Relaxed structures: SnCu

In SnCu, every Sn atom was replaced by Al or Nb. Each began in the structure of SnCu, and the atoms and the lattice relaxed within its symmetry.

AlCu (P63/mmc), unstable to distortion according to a learned potential, relaxed in PBEsol (VASP):
{"group": "P6_3/mmc", "cell": {"a": 3.745, "c": 4.934}, "sites": [["Al", "2c", "1/3", "2/3", 0.25], ["Cu", "2a", 0, 0, 0]]}

AlCu (P63/mmc), unstable to distortion according to a learned potential, relaxed in r2SCAN (VASP):
{"group": "P6_3/mmc", "cell": {"a": 3.741, "c": 4.966}, "sites": [["Al", "2c", "1/3", "2/3", 0.25], ["Cu", "2a", 0, 0, 0]]}

NbCu (P63/mmc), relaxed in r2SCAN (VASP):
{"group": "P6_3/mmc", "cell": {"a": 4.03, "c": 4.683}, "sites": [["Cu", "2a", 0, 0, 0], ["Nb", "2c", "1/3", "2/3", 0.25]]}

AlCu (P63/mmc), held on the lattice of SnCu, relaxed in PBEsol (VASP):
{"group": "P6_3/mmc", "cell": {"a": 4.119, "c": 4.987}, "sites": [["Al", "2c", "1/3", "2/3", 0.25], ["Cu", "2a", 0, 0, 0]]}

AlCu (P63/mmc), held on the lattice of SnCu, relaxed in r2SCAN (VASP):
{"group": "P6_3/mmc", "cell": {"a": 4.137, "c": 5.014}, "sites": [["Al", "2c", "1/3", "2/3", 0.25], ["Cu", "2a", 0, 0, 0]]}
